Relaxed structures: SiO2

A uniaxial stress strained SiO2 along [110]. Positive strain is tensile. The atoms and the rest of the lattice relaxed, so that the only stress is the imposed one.

SiO2 (I-42d), +1% uniaxial strain along [110], relaxed in PBEsol (our DFT code):
{"group": "Fdd2", "cell": {"a": 7.063, "b": 7.119, "c": 7.322}, "sites": [["O", "16b", 0.0787, 0.1708, 0.3749], ["Si", "8a", 0, 0, 0.2501]]}

SiO2 (I-42d), +1% uniaxial strain along [110], relaxed in r2SCAN+D3(BJ) (our DFT code):
{"group": "Fdd2", "cell": {"a": 6.915, "b": 6.968, "c": 7.279}, "sites": [["O", "16b", 0.0722, 0.1773, 0.3749], ["Si", "8a", 0, 0, 0.2501]]}

SiO2 (I-42d), +1% uniaxial strain along [110], relaxed in SCAN+rVV10 (VASP):
{"group": "Fdd2", "cell": {"a": 6.957, "b": 7.009, "c": 7.283}, "sites": [["O", "16b", 0.0751, 0.1744, 0.3749], ["Si", "8a", 0, 0, 0.2501]]}

SiO2 (I-42d), +1% uniaxial strain along [110], relaxed in HISS (our DFT code):
{"group": "Fdd2", "cell": {"a": 7.144, "b": 7.205, "c": 7.305}, "sites": [["O", "16b", 0.0902, 0.1594, 0.3749], ["Si", "8a", 0, 0, 0.2501]]}

SiO2 (I-42d), +1% uniaxial strain along [110], relaxed in HSE06 (VASP):
{"group": "Fdd2", "cell": {"a": 7.129, "b": 7.192, "c": 7.317}, "sites": [["O", "16b", 0.0865, 0.163, 0.3749], ["Si", "8a", 0, 0, 0.2501]]}

SiO2 (I-42d), +2% uniaxial strain along [110], relaxed in PBEsol (our DFT code):
{"group": "Fdd2", "cell": {"a": 7.078, "b": 7.189, "c": 7.308}, "sites": [["O", "16b", 0.0806, 0.1685, 0.3749], ["Si", "8a", 0, 0, 0.2503]]}

SiO2 (I-42d), +2% uniaxial strain along [110], relaxed in r2SCAN+D3(BJ) (our DFT code):
{"group": "Fdd2", "cell": {"a": 6.93, "b": 7.037, "c": 7.263}, "sites": [["O", "16b", 0.0737, 0.1752, 0.3749], ["Si", "8a", 0, 0, 0.2503]]}

SiO2 (I-42d), +2% uniaxial strain along [110], relaxed in SCAN+rVV10 (VASP):
{"group": "Fdd2", "cell": {"a": 6.97, "b": 7.078, "c": 7.267}, "sites": [["O", "16b", 0.0766, 0.1723, 0.3749], ["Si", "8a", 0, 0, 0.2503]]}

SiO2 (I-42d), +2% uniaxial strain along [110], relaxed in HISS (our DFT code):
{"group": "Fdd2", "cell": {"a": 7.159, "b": 7.277, "c": 7.293}, "sites": [["O", "16b", 0.0927, 0.1565, 0.3749], ["Si", "8a", 0, 0, 0.2502]]}

SiO2 (I-42d), +2% uniaxial strain along [110], relaxed in HSE06 (VASP):
{"group": "Fdd2", "cell": {"a": 7.142, "b": 7.264, "c": 7.304}, "sites": [["O", "16b", 0.0887, 0.1604, 0.3749], ["Si", "8a", 0, 0, 0.2502]]}

SiO2 (I-42d), +3% uniaxial strain along [110], relaxed in r2SCAN (our DFT code):
{"group": "Fdd2", "cell": {"a": 7.041, "b": 7.203, "c": 7.271}, "sites": [["O", "16b", 0.0813, 0.1674, 0.3748], ["Si", "8a", 0, 0, 0.2504]]}

SiO2 (I-42d), +3% uniaxial strain along [110], relaxed in PBEsol (our DFT code):
{"group": "Fdd2", "cell": {"a": 7.091, "b": 7.26, "c": 7.295}, "sites": [["O", "16b", 0.0825, 0.1662, 0.3748], ["Si", "8a", 0, 0, 0.2504]]}

SiO2 (I-42d), +3% uniaxial strain along [110], relaxed in r2SCAN+D3(BJ) (our DFT code):
{"group": "Fdd2", "cell": {"a": 6.946, "b": 7.106, "c": 7.248}, "sites": [["O", "16b", 0.0754, 0.1731, 0.3748], ["Si", "8a", 0, 0, 0.2504]]}

SiO2 (I-42d), +3% uniaxial strain along [110], relaxed in SCAN+rVV10 (VASP):
{"group": "Fdd2", "cell": {"a": 6.986, "b": 7.148, "c": 7.253}, "sites": [["O", "16b", 0.0785, 0.1701, 0.3748], ["Si", "8a", 0, 0, 0.2504]]}

SiO2 (I-42d), +3% uniaxial strain along [110], relaxed in HISS (our DFT code):
{"group": "Fdd2", "cell": {"a": 7.171, "b": 7.348, "c": 7.282}, "sites": [["O", "16b", 0.0953, 0.3463, 0.6251], ["Si", "8a", 0, 0, 0.2497]]}

SiO2 (I-42d), +3% uniaxial strain along [110], relaxed in HSE06 (VASP):
{"group": "Fdd2", "cell": {"a": 7.154, "b": 7.335, "c": 7.29}, "sites": [["O", "16b", 0.091, 0.3421, 0.6252], ["Si", "8a", 0, 0, 0.2497]]}

SiO2 (I-42d), +3% uniaxial strain along [110], other dimensions held, relaxed in r2SCAN (our DFT code):
{"group": "Fdd2", "cell": {"a": 6.994, "b": 7.203, "c": 7.313}, "sites": [["O", "16b", 0.0807, 0.1676, 0.3748], ["Si", "8a", 0, 0, 0.2505]]}

SiO2 (I-42d), +3% uniaxial strain along [110], other dimensions held, relaxed in PBEsol (our DFT code):
{"group": "Fdd2", "cell": {"a": 7.048, "b": 7.26, "c": 7.336}, "sites": [["O", "16b", 0.082, 0.1663, 0.3748], ["Si", "8a", 0, 0, 0.2505]]}

SiO2 (I-42d), +3% uniaxial strain along [110], other dimensions held, relaxed in r2SCAN+D3(BJ) (our DFT code):
{"group": "Fdd2", "cell": {"a": 6.899, "b": 7.106, "c": 7.296}, "sites": [["O", "16b", 0.0749, 0.1731, 0.3747], ["Si", "8a", 0, 0, 0.2505]]}

SiO2 (I-42d), +3% uniaxial strain along [110], other dimensions held, relaxed in SCAN+rVV10 (VASP):
{"group": "Fdd2", "cell": {"a": 6.939, "b": 7.148, "c": 7.301}, "sites": [["O", "16b", 0.078, 0.17, 0.3748], ["Si", "8a", 0, 0, 0.2505]]}

SiO2 (I-42d), +3% uniaxial strain along [110], other dimensions held, relaxed in HISS (our DFT code):
{"group": "Fdd2", "cell": {"a": 7.134, "b": 7.348, "c": 7.319}, "sites": [["O", "16b", 0.0951, 0.3463, 0.6252], ["Si", "8a", 0, 0, 0.2497]]}

SiO2 (I-42d), +3% uniaxial strain along [110], other dimensions held, relaxed in HSE06 (VASP):
{"group": "Fdd2", "cell": {"a": 7.121, "b": 7.335, "c": 7.335}, "sites": [["O", "16b", 0.0908, 0.3421, 0.6252], ["Si", "8a", 0, 0, 0.2496]]}
